Crystal record: BeZn4SSe4 (R3m)

This crystal was derived from BeCd4SSe4 (R3m; itself made from CdSe by substitution) by replacing Cd by Zn.

How was it computed?
The geometry is from r2SCAN (500 eV cutoff) under symmetry constraints. Values from the hybrid HSE06 and PBEsol follow a separate relaxation.

Computing times, on virtual CPUs of a shared AMD EPYC server
Method | k-points | One run
r2SCAN | 8×8×8 | 3.7 min on 1 CPU
PBEsol | 8×8×8 | 2.3 min on 1 CPU
r2SCAN+D4+SOC | 8×8×8 | 3.8 min on 4 CPUs
DD-r2SCANH | 4×4×4 | 2.3 min on 2 CPUs
HSE06 | 4×4×4 | 2.1 min on 2 CPUs
One run is the wall time to compute the 10-atom cell from scratch, at fixed geometry with those k-points, plus any analysis of its bands, orbitals and charges, which differs between methods. One run of DD-r2SCANH leaves out the run for its permittivity. Semilocal runs correct the energies, forces and stresses of HSE06 for a coarse k-mesh, and a single run's time leaves them out.

The formation energy's elemental references include the S8 molecule. The HSE06 k-mesh is coarse, which can put its gap about 0.05 eV off.

Where are the atoms?
The crystal is trigonal (R3m). Its primitive cell in JSON:
{"lattice_angstrom": [[3.8978, 0.0, 0.0], [-1.9489, -3.3756, 0.0], [0.0, 2.2504, -15.9539]], "species": ["Be", "S", "Se", "Se", "Se", "Se", "Zn", "Zn", "Zn", "Zn"], "fractional": [[0.2008, 0.4016, 0.6024], [0.9482, 0.8963, 0.8445], [0.3487, 0.6975, 0.0462], [0.7516, 0.5031, 0.2547], [0.1543, 0.3087, 0.463], [0.5481, 0.0961, 0.6442], [0.9967, 0.9935, 0.9902], [0.3997, 0.7994, 0.199], [0.8025, 0.605, 0.4075], [0.5994, 0.1988, 0.7982]]}

What does the calculation predict?
Method | Band gap (eV) | Formation energy (eV/atom) | Volume per atom (Å³) | Mean static permittivity
r2SCAN | 2.22 | −0.869 | 20.99 | 9.0
HSE06 | 2.72 | −0.875 | 21.28 | n/a
PBEsol | 1.59 | −0.702 | 20.62 | 9.6

In r2SCAN the gap is direct; the valence edge is mainly Se p; the conduction edge is mainly Zn s and Se s.

What is known of its stability?
At 0 K, r2SCAN finds no imaginary vibration at the zone centre.